Computed properties of Ta3FeRh2 (P4/mmm)

Ta3FeRh2 was derived from Hf3FeRh2 (P4/mmm) by replacing Hf by Ta.

How was it computed?
Our DFT code relaxed the cell in r2SCAN, with our DFT code's soft PAW datasets, plane waves to 500 eV, Gaussian smearing of 0.1 eV. A copy was also relaxed with the hybrid HSE06 (our DFT code), PBEsol (our DFT code) and OFR2 (VASP).

Computing times, on virtual CPUs of a shared AMD EPYC server
Method | k-points | One run
r2SCAN (our DFT code) | 11×11×4 | 38 s on 1 CPU
r2SCAN (VASP) | 11×11×4 | not given
PBEsol (our DFT code) | 11×11×4 | 28 s on 1 CPU
OFR2 (VASP) | 11×11×4 | not given
LAK (VASP) | 11×11×4 | not given
HSE06 (our DFT code) | 9×9×3 | 40 s on 2 CPUs
PBEsol+DMFT (w2dynamics) | 14×14×4 | not given
One run is the wall time to compute the 6-atom cell from scratch, at fixed geometry with those k-points, plus any analysis of its bands, orbitals and charges, which differs between methods. DMFT's k-points and times are for primitive cells, which can have fewer atoms, and one run covers its bands and all the iterations of its loop.

The properties listed below are for a state with no moment on Fe. HSE06 tends to make a metal's bands too wide and its moments too large, so a GGA is often nearer to measurement. OFR2 is an orbital-free form of r2SCAN, made for metals, which takes the density's Laplacian in place of the kinetic energy density. The density of states is a broadened average over interpolated bands, and can be 20% or more from the value at the Fermi level itself.

What does the calculation predict?
Formation energy (eV/atom): r2SCAN gives −0.268, HSE06 gives −0.225, PBEsol gives −0.349, OFR2 gives −0.312
Volume per atom (Å³): r2SCAN gives 15.07, HSE06 gives 15.02, PBEsol gives 14.84, OFR2 gives 14.91
Bulk modulus (GPa): HSE06 gives 258, PBEsol gives 258
Density of states at E_F (states/eV per atom): r2SCAN gives 0.92, HSE06 gives 0.66, PBEsol gives 0.96, OFR2 gives 0.96
Shear modulus (GPa): PBEsol gives 74
Debye temperature from elasticity (K): PBEsol gives 304
Highest phonon at Γ (cm⁻¹): r2SCAN gives 197, PBEsol gives 197

It has no band gap in r2SCAN, and the states at the Fermi level are mainly Ta d and Fe d. It has none in HSE06 either. The machine-learned potential SevenNet-0 has no result, as it relaxes the crystal to another structure. Dynamical mean-field theory (PBEsol+DMFT in w2dynamics; U = 6.6 eV and J = 0.82 eV on Fe d; U = 4.5 eV and J = 0.67 eV on Rh d) describes the paramagnet at 600 K. Such results depend on U and J. The paramagnet is a Fermi liquid. It has a mass enhancement of 1.3 and no large unscreened d moment.

What is known of its stability?
At 0 K, r2SCAN finds no imaginary vibration at the zone centre.

Where are the atoms?
The crystal is tetragonal (P4/mmm). Its primitive cell in extended XYZ format, in Å:
6
Lattice="2.8807 0 0 0 2.8807 0 0 0 10.8992" pbc="T T T"
Fe 1.44 1.44 5.45
Rh 1.44 1.44 1.909
Rh 1.44 1.44 8.99
Ta 0 0 0
Ta 0 0 3.797
Ta 0 0 7.102